Relaxed structures: CrAl

One point defect at a time was put into CrAl: Cr-on-Al antisite; Cr vacancy. The perfect cell has 32 atoms. Its lattice was held, and the atoms relaxed.

CrAl (Fd-3m), spin-polarized, relaxed in MS0 (VASP):
{"group": "Fd-3m", "origin": 2, "cell": {"a": 6.018}, "sites": [["Al", "8a", 0.125, 0.125, 0.125], ["Cr", "8b", 0.125, 0.125, 0.625]]}

A neutral Cr-on-Al antisite in CrAl (Fd-3m), 32-atom cell, spin-polarized, relaxed in r2SCAN (VASP) (doubtful):
{"group": "F-43m", "cell": {"a": 12.076}, "sites": [["Al", "4b", 0, 0, 0.5], ["Al", "16e", 0.1235, 0.1235, 0.8765], ["Al", "16e", 0.125, 0.125, 0.375], ["Al", "24g", 0.0003, 0.25, 0.25], ["Cr", "4a", 0, 0, 0], ["Cr", "4c", 0.25, 0.25, 0.25], ["Cr", "4d", 0.25, 0.25, 0.75], ["Cr", "16e", 0.1212, 0.1212, 0.1212], ["Cr", "16e", 0.125, 0.125, 0.625], ["Cr", "24f", 0, 0, 0.2511]]}

A neutral Cr-on-Al antisite in CrAl (Fd-3m), 32-atom cell, spin-polarized, relaxed in PBEsol (GPAW) (doubtful):
{"group": "F-43m", "cell": {"a": 11.769}, "sites": [["Al", "4b", 0, 0, 0.5], ["Al", "16e", 0.1234, 0.1234, 0.8766], ["Al", "16e", 0.1246, 0.1246, 0.3754], ["Al", "24g", 0.0008, 0.25, 0.25], ["Cr", "4a", 0, 0, 0], ["Cr", "4c", 0.25, 0.25, 0.25], ["Cr", "4d", 0.25, 0.25, 0.75], ["Cr", "16e", 0.1194, 0.1194, 0.1194], ["Cr", "16e", 0.1247, 0.1247, 0.6247], ["Cr", "24f", 0, 0, 0.2515]]}

A neutral Cr-on-Al antisite in CrAl (Fd-3m), 32-atom cell, spin-polarized, relaxed in MS0 (VASP) (doubtful):
{"group": "F-43m", "cell": {"a": 12.036}, "sites": [["Al", "4b", 0, 0, 0.5], ["Al", "16e", 0.1233, 0.1233, 0.8767], ["Al", "16e", 0.1249, 0.1249, 0.3751], ["Al", "24g", 0.0005, 0.25, 0.25], ["Cr", "4a", 0, 0, 0], ["Cr", "4c", 0.25, 0.25, 0.25], ["Cr", "4d", 0.25, 0.25, 0.75], ["Cr", "16e", 0.1206, 0.1206, 0.1206], ["Cr", "16e", 0.1249, 0.1249, 0.6249], ["Cr", "24f", 0, 0, 0.2508]]}

A neutral Cr vacancy in CrAl (Fd-3m), 32-atom cell, spin-polarized, relaxed in r2SCAN (VASP):
{"group": "F-43m", "cell": {"a": 12.076}, "sites": [["Al", "4a", 0, 0, 0], ["Al", "4b", 0, 0, 0.5], ["Al", "16e", 0.1245, 0.1245, 0.1245], ["Al", "16e", 0.132, 0.132, 0.632], ["Al", "24g", 0.0033, 0.25, 0.25], ["Cr", "4c", 0.25, 0.25, 0.25], ["Cr", "16e", 0.1237, 0.1237, 0.8763], ["Cr", "16e", 0.1248, 0.1248, 0.3752], ["Cr", "24f", 0, 0, 0.2513]]}

A neutral Cr vacancy in CrAl (Fd-3m), 32-atom cell, spin-polarized, relaxed in PBEsol (GPAW):
{"group": "F-43m", "cell": {"a": 11.769}, "sites": [["Al", "4a", 0, 0, 0], ["Al", "4b", 0, 0, 0.5], ["Al", "16e", 0.1244, 0.1244, 0.1244], ["Al", "16e", 0.1326, 0.1326, 0.6326], ["Al", "24g", 0.0044, 0.25, 0.25], ["Cr", "4c", 0.25, 0.25, 0.25], ["Cr", "16e", 0.1227, 0.1227, 0.8773], ["Cr", "16e", 0.1243, 0.1243, 0.3757], ["Cr", "24f", 0, 0, 0.2518]]}

A neutral Cr vacancy in CrAl (Fd-3m), 32-atom cell, spin-polarized, relaxed in MS0 (VASP):
{"group": "F-43m", "cell": {"a": 12.036}, "sites": [["Al", "4a", 0, 0, 0], ["Al", "4b", 0, 0, 0.5], ["Al", "16e", 0.1244, 0.1244, 0.1244], ["Al", "16e", 0.1334, 0.1334, 0.6334], ["Al", "24g", 0.0033, 0.25, 0.25], ["Cr", "4c", 0.25, 0.25, 0.25], ["Cr", "16e", 0.1232, 0.1232, 0.8768], ["Cr", "16e", 0.1249, 0.1249, 0.3751], ["Cr", "24f", 0, 0, 0.2515]]}
